Computed properties of K2NbRuO6 (Fm-3m)

The starting structure is a calculated one from the Alexandria database (agm004922522).

How was it computed?
Structure relaxed by r2SCAN in our DFT code. Relaxed separately: PBEsol (our DFT code).

Computing times, on virtual CPUs of a shared AMD EPYC server
Method | k-points | One run
r2SCAN (our DFT code) | 7×7×7 | 20 s on 1 CPU
PBEsol (our DFT code) | 7×7×7 | 15 s on 1 CPU
TM (VASP) | 7×7×7 | not given
TPSS (VASP) | 7×7×7 | not given
HSE06 (our DFT code) | 7×7×7 | 31 s on 6 CPUs
One run is the wall time to compute the 10-atom cell from scratch, at fixed geometry with those k-points, plus any analysis of its bands, orbitals and charges, which differs between methods.

The resistivity is only the part that phonons cause in a perfect, ordered crystal, by the Boltzmann equation with harmonic phonons and no thermal expansion. In tests, half of 74 compounds measured 1.1 to 2 times r2SCAN's value, or 1.2 to 2.1 times PBEsol's, in part from their defects. A quarter measured more, carbides often several times as much, and a few about a third less than was computed. Oxides are less sure: in IrO₂, both functionals give only about a quarter of a clean crystal's value. A review of the runs doubts the band gap and formation energy from r2SCAN (our DFT code), TM (VASP), TPSS (VASP) and HSE06 (our DFT code), as a missing or small moment may come from starting with too little spin, or none.

Where are the atoms?
data_K2NbRuO6
_symmetry_space_group_name_H-M 'Fm-3m'
_symmetry_Int_Tables_number 225
_cell_length_a 7.859
_cell_length_b 7.859
_cell_length_c 7.859
_cell_angle_alpha 90
_cell_angle_beta 90
_cell_angle_gamma 90
loop_
_atom_site_label
_atom_site_fract_x
_atom_site_fract_y
_atom_site_fract_z
O1 0 0 0.247
K1 0.25 0.25 0.25
Nb1 0 0 0.5
Ru1 0 0 0

What does the calculation predict?
Property | Method and value
Formation energy (eV/atom) | r2SCAN gives −2.043, PBEsol gives −1.939
Volume per atom (Å³) | r2SCAN gives 12.14, PBEsol gives 12.01
Resistivity from phonons at 300 K (mean over directions), in μΩ cm | r2SCAN gives 22.9, PBEsol gives 14.9
Bulk modulus (GPa) | PBEsol gives 192

It has no band gap in r2SCAN, and the states at the Fermi level are mainly Ru d and O p. It has none in HSE06 either. PBEsol+DMFT in the program w2dynamics has no result, as its moments came out too far above those with which the cell was relaxed.

What is known of its stability?
At 0 K, r2SCAN finds no imaginary vibration in a supercell of 80 atoms.